Relaxed structures: BaSn2O3

Films of BaSn2O3 with (110) faces were cut to different thicknesses. Each has the bulk's composition, and bare surfaces. Indices refer to the conventional cell of the ordered crystal (C2/c). The in-plane lattice was held at the bulk's, and all atoms relaxed.

BaSn2O3 (C2/c), relaxed in r2SCAN+D3(BJ):
{"group": "C2/c", "cell": {"a": 5.651, "b": 10.772, "c": 8.097, "beta": 91.1}, "sites": [["Ba", "4e", 0, 0.0126, 0.75], ["O", "4e", 0, 0.3733, 0.25], ["O", "8f", 0.134, 0.1419, 0.0198], ["Sn", "8f", 0.0047, 0.3243, 0.0053]]}

The (110) surface of BaSn2O3 (C2/c), 5.0 Å film, relaxed in HSE06:
12
Lattice="8.141 0.0211 0 -0.0526 6.1276 0 0 0 16.7857" pbc="T T F"
Sn -0.006 5.864 6.823
Sn 3.776 5.907 6.826
O 1.929 0.497 6.92
Ba 5.975 2.87 8.127
O 3.644 4.337 8.221
O 0.147 4.33 8.26
O 7.734 0.948 8.525
O 4.237 0.941 8.565
Ba 1.906 2.408 8.658
O 5.951 4.781 9.866
Sn 4.052 5.499 9.959
Sn 7.834 5.541 9.963

The (110) surface of BaSn2O3 (C2/c), 5.0 Å film, relaxed in PBEsol:
12
Lattice="8.0453 0.0001 0 -0.0676 6.0711 0 0 0 16.7857" pbc="T T F"
Sn -0.041 5.827 6.817
Sn 3.751 5.887 6.826
O 1.91 0.552 6.889
Ba 5.898 2.835 8.097
O 0.145 4.268 8.242
O 3.588 4.265 8.17
O 7.63 0.941 8.544
O 4.187 0.944 8.616
Ba 1.877 2.374 8.689
O 5.865 4.657 9.897
Sn 3.956 5.394 9.959
Sn 7.748 5.453 9.968

The (110) surface of BaSn2O3 (C2/c), 5.0 Å film, relaxed in r2SCAN:
12
Lattice="8.15 0.02 0 -0.0535 6.1124 0 0 0 16.7857" pbc="T T F"
Sn 0.001 5.853 6.824
Sn 3.773 5.896 6.828
O 1.932 0.51 6.965
Ba 5.981 2.864 8.047
O 3.633 4.321 8.22
O 0.16 4.315 8.26
O 7.729 0.949 8.525
O 4.256 0.943 8.566
Ba 1.908 2.4 8.739
O 5.957 4.754 9.82
Sn 4.062 5.481 9.958
Sn 7.834 5.523 9.962

The (110) surface of BaSn2O3 (C2/c), 5.0 Å film, relaxed in r2SCAN+D3(BJ):
12
Lattice="8.1004 0.0086 0 -0.0616 6.0804 0 0 0 16.7857" pbc="T T F"
Sn -0.008 5.82 6.822
Sn 3.752 5.874 6.828
O 1.922 0.523 6.96
Ba 5.941 2.845 8.017
O 3.601 4.292 8.205
O 0.16 4.292 8.265
O 7.673 0.933 8.521
O 4.232 0.934 8.581
Ba 1.892 2.381 8.768
O 5.911 4.702 9.826
Sn 4.019 5.432 9.958
Sn 7.78 5.486 9.964

The (110) surface of BaSn2O3 (C2/c), 10.0 Å film, relaxed in HSE06:
24
Lattice="8.141 0.0211 0 -0.0526 6.1276 0 0 0 21.7696" pbc="T T F"
Sn 3.809 5.571 6.305
Sn 0.026 5.795 6.655
O 2.07 0.153 6.892
O 3.819 3.766 7.059
O 8.092 4.377 8.184
O 7.741 0.968 8.251
Ba 1.914 2.546 8.292
Ba 5.884 2.876 8.406
O 3.949 1.548 9.689
Sn 7.815 5.694 9.802
O 5.84 5.195 9.963
Sn 3.84 5.624 10.108
Sn 3.91 2.282 11.661
O 1.91 2.712 11.806
Sn 8.077 2.233 11.968
O 3.855 0.23 12.08
Ba 1.867 5.03 13.364
O 0.062 0.811 13.519
Ba 5.836 5.36 13.478
O 7.8 3.55 13.585
O 3.931 4.14 14.711
O 5.733 1.626 14.878
Sn 7.724 2.112 15.115
Sn 3.942 2.335 15.465

The (110) surface of BaSn2O3 (C2/c), 10.0 Å film, relaxed in PBEsol:
24
Lattice="8.0453 0.0001 0 -0.0676 6.0711 0 0 0 21.7696" pbc="T T F"
Sn -0.014 5.73 6.702
Sn 3.842 5.583 6.813
O 2.024 0.207 6.993
O 3.72 3.634 7.074
O 7.6 0.941 8.313
O 7.991 4.296 8.257
Ba 1.875 2.515 8.416
Ba 5.829 2.821 8.391
O 4.009 1.567 9.726
Sn 7.802 5.633 9.881
Sn 3.864 5.562 10.083
O 5.857 5.05 10.277
O 1.783 2.764 11.492
Sn 3.776 2.251 11.687
Sn 7.883 2.181 11.888
O 3.698 0.175 12.044
Ba 1.81 4.992 13.379
Ba 5.764 5.299 13.353
O 0.107 0.801 13.457
O 7.694 3.517 13.512
O 3.919 4.18 14.695
O 5.683 1.536 14.777
Sn 3.797 2.231 14.957
Sn 7.653 2.084 15.067

The (110) surface of BaSn2O3 (C2/c), 10.0 Å film, relaxed in r2SCAN:
24
Lattice="8.15 0.02 0 -0.0535 6.1124 0 0 0 21.7696" pbc="T T F"
Sn -0.031 5.735 6.686
Sn 3.809 5.575 6.784
O 1.984 0.132 7.025
O 3.692 3.632 7.037
O 8.037 4.333 8.242
O 7.661 0.924 8.282
Ba 5.865 2.823 8.324
Ba 1.853 2.514 8.424
O 4.054 1.595 9.742
Sn 7.88 5.676 9.854
Sn 3.953 5.636 10.07
O 5.936 5.161 10.275
O 1.822 2.724 11.494
Sn 3.805 2.25 11.699
Sn 8.028 2.23 11.915
O 3.757 0.178 12.027
Ba 5.905 5.372 13.346
Ba 1.893 5.063 13.446
O 0.151 0.849 13.488
O 7.871 3.572 13.528
O 5.828 1.641 14.744
O 4.067 4.253 14.733
Sn 3.949 2.311 14.985
Sn 7.789 2.151 15.083

The (110) surface of BaSn2O3 (C2/c), 15.0 Å film, relaxed in HSE06:
36
Lattice="8.141 0.0211 0 -0.0526 6.1276 0 0 0 26.7535" pbc="T T F"
Sn 8.058 5.742 6.611
Sn 3.75 5.545 6.749
O 1.928 0.103 6.956
O 3.639 3.609 7.002
O 7.588 0.904 8.188
O 7.955 4.327 8.175
Ba 1.81 2.491 8.344
Ba 5.806 2.794 8.294
O 3.979 1.619 9.737
Sn 7.844 5.69 9.766
Sn 3.933 5.682 10.046
O 5.92 5.261 10.313
O 1.829 2.784 11.589
Sn 3.784 2.246 11.721
Sn 8.002 2.3 11.786
O 3.685 0.162 11.996
O 8.089 0.874 13.313
Ba 5.857 5.401 13.292
O 7.725 3.555 13.44
Ba 1.764 5.134 13.462
O 3.988 4.245 14.758
Sn 7.812 2.128 14.967
Sn 3.889 2.161 15.032
O 5.844 1.623 15.164
O 1.701 5.274 16.44
Sn 3.687 4.853 16.707
O 3.694 2.788 17.017
Sn 7.918 4.866 16.987
Ba 5.863 1.916 18.41
Ba 1.867 1.613 18.459
O 7.859 0.101 18.579
O 0.085 3.503 18.565
O 4.034 0.798 19.751
O 5.745 4.304 19.798
Sn 3.87 4.989 20.005
Sn 7.704 4.814 20.142

The (110) surface of BaSn2O3 (C2/c), 15.0 Å film, relaxed in PBEsol:
36
Lattice="8.0453 0.0001 0 -0.0676 6.0711 0 0 0 26.7535" pbc="T T F"
Sn -0.056 5.721 6.673
Sn 3.794 5.57 6.848
O 1.976 0.203 6.998
O 3.663 3.614 7.069
O 7.935 4.293 8.241
O 7.537 0.938 8.27
Ba 1.836 2.512 8.416
Ba 5.781 2.82 8.386
O 3.973 1.611 9.769
Sn 7.781 5.649 9.847
Sn 3.842 5.604 10.08
O 5.842 5.111 10.344
O 1.804 2.835 11.555
Sn 3.764 2.253 11.76
Sn 7.881 2.263 11.773
O 3.631 0.159 12.043
O 8.019 0.832 13.31
Ba 5.776 5.351 13.281
O 7.598 3.515 13.443
Ba 1.728 5.067 13.473
O 3.941 4.187 14.71
Sn 3.808 2.094 14.994
Sn 7.736 2.084 14.98
O 5.768 1.511 15.199
O 1.662 5.307 16.41
Sn 3.662 4.814 16.674
Sn 7.768 4.769 16.906
O 3.598 2.735 16.984
Ba 5.735 1.835 18.338
Ba 1.791 1.527 18.367
O 7.682 0.054 18.513
O 0.035 3.408 18.483
O 3.909 0.733 19.685
O 5.595 4.144 19.756
Sn 3.711 4.848 19.905
Sn 7.56 4.697 20.08

The (110) surface of BaSn2O3 (C2/c), 15.0 Å film, relaxed in r2SCAN:
36
Lattice="8.15 0.02 0 -0.0535 6.1124 0 0 0 26.7535" pbc="T T F"
Sn 8.077 5.729 6.638
Sn 3.765 5.553 6.802
O 1.935 0.11 7.013
O 3.637 3.605 7.011
O 7.602 0.908 8.218
O 7.97 4.317 8.207
Ba 5.812 2.795 8.293
Ba 1.81 2.498 8.393
O 4.001 1.618 9.749
Sn 7.86 5.681 9.802
Sn 3.935 5.661 10.053
O 5.927 5.236 10.336
O 1.823 2.769 11.564
Sn 3.791 2.25 11.736
Sn 7.996 2.286 11.778
O 3.686 0.163 12.007
O 8.102 0.869 13.319
Ba 5.864 5.394 13.29
O 7.729 3.546 13.435
Ba 1.764 5.113 13.463
O 3.995 4.233 14.747
Sn 3.89 2.145 15.018
Sn 7.835 2.129 14.976
O 5.858 1.626 15.189
O 1.701 5.272 16.417
Sn 3.693 4.846 16.701
O 3.68 2.777 17.004
Sn 7.918 4.847 16.951
Ba 5.871 1.897 18.36
O 7.861 0.098 18.546
Ba 1.869 1.6 18.461
O 0.079 3.488 18.536
O 4.044 0.79 19.743
O 5.745 4.285 19.74
Sn 3.863 4.954 19.952
Sn 7.701 4.799 20.116

The (110) surface of BaSn2O3 (C2/c), 15.0 Å film, relaxed in r2SCAN+D3(BJ):
36
Lattice="8.1004 0.0086 0 -0.0616 6.0804 0 0 0 26.7535" pbc="T T F"
Sn 8.033 5.699 6.663
Sn 3.77 5.545 6.82
O 1.948 0.13 7.024
O 3.637 3.597 7.019
O 7.576 0.904 8.248
O 7.944 4.293 8.235
Ba 5.791 2.785 8.317
Ba 1.817 2.5 8.418
O 3.989 1.606 9.766
Sn 7.824 5.648 9.832
Sn 3.899 5.618 10.067
O 5.89 5.184 10.346
O 1.813 2.768 11.564
Sn 3.779 2.243 11.747
Sn 7.939 2.264 11.777
O 3.665 0.159 12.016
O 8.058 0.853 13.318
Ba 5.821 5.359 13.292
O 7.671 3.517 13.435
Ba 1.746 5.083 13.462
O 3.963 4.202 14.738
Sn 3.849 2.119 15.006
Sn 7.789 2.106 14.977
O 5.815 1.593 15.189
O 1.676 5.258 16.407
Sn 3.667 4.824 16.686
Sn 7.843 4.803 16.921
O 3.639 2.756 16.987
Ba 5.811 1.862 18.335
Ba 1.837 1.576 18.436
O 7.785 0.077 18.518
O 0.052 3.457 18.505
O 3.991 0.765 19.735
O 5.68 4.232 19.73
Sn 3.797 4.897 19.933
Sn 7.634 4.751 20.091
